Relaxed structures: GaAl2AsSb2

Shear strain was applied to GaAl2AsSb2 between [010] and [100]. The strain is the decrease of the right angle between them, in hundredths of a radian. Indices refer to the conventional cell of the ordered crystal (Pm). Only the atoms relaxed in the strained cells.

GaAl2AsSb2 (Pm), relaxed in PW91 (SIESTA):
{"group": "Pm", "cell": {"a": 6.054, "b": 4.31, "c": 12.948, "beta": 90.04}, "sites": [["Al", "1a", 0.0206, 0, 0.9898], ["Al", "1a", 0.9879, 0, 0.6815], ["Al", "1b", 0.4882, 0.5, 0.152], ["Al", "1b", 0.4904, 0.5, 0.5019], ["As", "1a", 0.7538, 0, 0.8408], ["As", "1b", 0.2503, 0.5, 0.9935], ["Ga", "1a", 0.9902, 0, 0.3311], ["Ga", "1b", 0.5187, 0.5, 0.8434], ["Sb", "1a", 0.7494, 0, 0.5051], ["Sb", "1a", 0.7509, 0, 0.1562], ["Sb", "1b", 0.2491, 0.5, 0.3278], ["Sb", "1b", 0.2505, 0.5, 0.6769]]}

GaAl2AsSb2 (Pm), +0.75% shear strain between [010] and [100], relaxed in PBE (VASP):
12
Lattice="0.0226 6.0336 0 4.2978 0.0161 0 0 -0.011 -12.9004" pbc="T T T"
Al 0.003 0.117 -12.765
As 2.153 1.509 -12.812
Ga 2.162 3.133 -10.884
As 4.313 4.553 -10.849
Al 0.026 5.951 -8.798
Sb 2.151 1.513 -8.736
Al 2.165 2.96 -6.473
Sb 4.311 4.533 -6.516
Ga 0.025 5.971 -4.272
Sb 2.15 1.503 -4.226
Al 2.163 2.949 -1.957
Sb 4.311 4.546 -2.014

GaAl2AsSb2 (Pm), +0.75% shear strain between [010] and [100], relaxed in PW91 (SIESTA):
12
Lattice="0.0227 6.0545 -0.0007 4.3101 0.0162 0 0 -0.0096 -12.9481" pbc="T T T"
As 2.159 1.514 -12.864
Al 0.003 0.115 -12.816
Ga 2.167 3.141 -10.921
As 4.325 4.572 -10.887
Sb 2.158 1.518 -8.765
Al 0.027 5.975 -8.825
Al 2.17 2.972 -6.498
Sb 4.323 4.548 -6.541
Ga 0.026 5.992 -4.288
Sb 2.157 1.513 -4.244
Al 2.17 2.962 -1.968
Sb 4.324 4.561 -2.023

GaAl2AsSb2 (Pm), +1.5% shear strain between [010] and [100], relaxed in PBE (VASP):
12
Lattice="0.0453 6.0336 0 4.2978 0.0322 0 -0.0001 -0.011 -12.9004" pbc="T T T"
Al 0.006 0.117 -12.765
As 2.157 1.517 -12.812
Ga 2.174 3.141 -10.884
As 4.327 4.569 -10.849
Al 0.052 5.951 -8.798
Sb 2.153 1.522 -8.736
Al 2.18 2.968 -6.473
Sb 4.325 4.549 -6.516
Ga 0.052 5.971 -4.272
Sb 2.152 1.511 -4.226
Al 2.178 2.957 -1.957
Sb 4.324 4.562 -2.014

GaAl2AsSb2 (Pm), +1.5% shear strain between [010] and [100], relaxed in PW91 (SIESTA):
12
Lattice="0.0454 6.0545 -0.0007 4.3101 0.0323 0 -0.0001 -0.0096 -12.9481" pbc="T T T"
As 2.163 1.522 -12.865
Al 0.006 0.115 -12.816
Ga 2.18 3.149 -10.921
As 4.339 4.588 -10.887
Sb 2.16 1.527 -8.765
Al 0.053 5.975 -8.825
Al 2.186 2.981 -6.498
Sb 4.337 4.565 -6.541
Ga 0.052 5.992 -4.288
Sb 2.158 1.521 -4.244
Al 2.184 2.97 -1.969
Sb 4.337 4.577 -2.023

GaAl2AsSb2 (Pm), +2.25% shear strain between [010] and [100], relaxed in PBE (VASP):
12
Lattice="0.0679 6.0336 0 4.2978 0.0483 0 -0.0001 -0.011 -12.9004" pbc="T T T"
Al 0.009 0.117 -12.765
As 2.161 1.525 -12.812
Ga 2.187 3.149 -10.884
As 4.342 4.585 -10.849
Al 0.078 5.951 -8.798
Sb 2.155 1.53 -8.736
Al 2.195 2.976 -6.473
Sb 4.339 4.565 -6.516
Ga 0.078 5.971 -4.272
Sb 2.153 1.519 -4.226
Al 2.192 2.965 -1.957
Sb 4.338 4.578 -2.014

GaAl2AsSb2 (Pm), +2.25% shear strain between [010] and [100], relaxed in PW91 (SIESTA):
12
Lattice="0.0681 6.0545 -0.0007 4.3101 0.0485 0 -0.0001 -0.0096 -12.9481" pbc="T T T"
As 2.167 1.53 -12.864
Al 0.008 0.115 -12.816
Ga 2.193 3.157 -10.921
As 4.354 4.605 -10.887
Sb 2.162 1.535 -8.765
Al 0.078 5.975 -8.825
Al 2.202 2.989 -6.498
Sb 4.351 4.581 -6.541
Ga 0.078 5.992 -4.288
Sb 2.16 1.529 -4.244
Al 2.199 2.978 -1.969
Sb 4.35 4.593 -2.023
